Relaxed structures: BaTiNiP2

One point defect at a time was put into BaTiNiP2: Ni-on-P antisite; Ni-on-Ti antisite; Ti-on-Ni antisite. The perfect cell has 25 atoms. Its lattice was held, and the atoms relaxed.

A neutral Ni-on-P antisite in BaTiNiP2 (I-4m2), 25-atom cell, relaxed in r2SCAN:
25
Lattice="-7.8691 3.9345 0 -3.9345 -7.8691 0 5.9018 1.9673 6.524" pbc="T T T"
Ba -3.873 -3.877 0.051
Ba -3.996 -0.057 0.051
P -1.967 1.967 1.763
P -1.94 -5.88 1.935
P -5.929 1.946 1.935
P -5.907 -1.972 1.969
P -1.962 -1.962 1.969
Ti -5.879 -3.986 3.234
Ni -3.935 -1.967 3.243
Ti 1.967 0 3.242
Ti -1.99 0.052 3.234
Ni -3.951 1.93 3.161
Ni 0.016 2.005 3.161
Ni -7.858 -2.024 3.265
Ni -0.011 -1.91 3.265
Ti -1.695 -3.934 3.369
Ti -6.174 -0.001 3.369
P -3.843 -3.946 4.492
P -4.026 0.012 4.492
P -0.015 0.046 4.545
P -3.919 3.888 4.545
Ni 0 -3.935 5.004
Ba -2.014 -1.888 6.507
Ba -1.967 1.967 6.505
Ba -1.921 5.822 6.507

A neutral Ni-on-P antisite in BaTiNiP2 (I-4m2), 25-atom cell, relaxed in PBEsol:
25
Lattice="-7.8003 3.9001 0 -3.9001 -7.8003 0 5.8502 1.9501 6.3703" pbc="T T T"
Ba -3.831 -3.828 0.044
Ba -3.97 -0.072 0.044
P -1.95 1.95 1.619
P -1.919 -5.815 1.865
P -1.942 -1.955 1.908
P -5.858 -1.945 1.908
P -5.882 1.915 1.865
Ti -5.836 -3.97 3.137
Ti -1.965 0.07 3.137
Ni -3.916 1.91 3.066
Ni 0.015 1.99 3.066
Ni -7.788 -2.018 3.19
Ni -3.9 -1.95 3.173
Ni -0.012 -1.882 3.19
Ti 1.95 0 3.158
Ti -1.664 -3.903 3.322
Ti -6.136 0.003 3.322
P -3.818 -3.917 4.399
P -3.983 0.017 4.399
P -0.015 0.054 4.462
P -3.885 3.846 4.462
Ni 0 -3.9 5.047
Ba -2.007 -1.856 6.34
Ba -1.894 5.756 6.34
Ba -1.95 1.95 6.353

A neutral Ni-on-Ti antisite in BaTiNiP2 (I-4m2), 25-atom cell, spin-polarized, relaxed in r2SCAN:
{"group": "I-4", "cell": {"a": 8.798, "c": 13.048}, "sites": [["Ba", "2a", 0, 0, 0], ["Ba", "8g", 0.0952, 0.3042, 0.5075], ["Ni", "2c", 0, 0.5, 0.25], ["Ni", "2d", 0, 0.5, 0.75], ["Ni", "8g", 0.1001, 0.7988, 0.7509], ["P", "4e", 0, 0, 0.3533], ["P", "8g", 0.0979, 0.3052, 0.8433], ["P", "8g", 0.101, 0.3014, 0.147], ["Ti", "8g", 0.0976, 0.8004, 0.2495]]}

A neutral Ni-on-Ti antisite in BaTiNiP2 (I-4m2), 25-atom cell, spin-polarized, relaxed in PBEsol (doubtful):
{"group": "I-4", "cell": {"a": 8.721, "c": 12.741}, "sites": [["Ba", "2a", 0, 0, 0], ["Ba", "8g", 0.0959, 0.304, 0.5071], ["Ni", "2c", 0, 0.5, 0.25], ["Ni", "2d", 0, 0.5, 0.75], ["Ni", "8g", 0.1008, 0.8001, 0.7513], ["P", "4e", 0, 0, 0.3559], ["P", "8g", 0.0982, 0.3063, 0.8446], ["P", "8g", 0.101, 0.3016, 0.1442], ["Ti", "8g", 0.0972, 0.8002, 0.2499]]}

A neutral Ti-on-Ni antisite in BaTiNiP2 (I-4m2), 25-atom cell, relaxed in r2SCAN:
{"group": "I-4", "cell": {"a": 8.798, "c": 13.048}, "sites": [["Ba", "2c", 0, 0.5, 0.25], ["Ba", "8g", 0.1011, 0.7987, 0.7523], ["Ni", "8g", 0.1035, 0.2993, 0.9967], ["P", "4f", 0, 0.5, 0.6045], ["P", "8g", 0.0974, 0.8, 0.1021], ["P", "8g", 0.105, 0.7903, 0.3957], ["Ti", "2a", 0, 0, 0], ["Ti", "2b", 0, 0, 0.5], ["Ti", "8g", 0.1008, 0.3054, 0.5003]]}

A neutral Ti-on-Ni antisite in BaTiNiP2 (I-4m2), 25-atom cell, relaxed in PBEsol:
{"group": "I-4", "cell": {"a": 8.721, "c": 12.741}, "sites": [["Ba", "2a", 0, 0, 0], ["Ba", "8g", 0.1007, 0.2992, 0.502], ["Ni", "8g", 0.103, 0.7993, 0.7465], ["P", "4e", 0, 0, 0.3571], ["P", "8g", 0.0977, 0.2997, 0.8545], ["P", "8g", 0.1048, 0.29, 0.143], ["Ti", "2c", 0, 0.5, 0.25], ["Ti", "2d", 0, 0.5, 0.75], ["Ti", "8g", 0.1007, 0.8049, 0.2506]]}
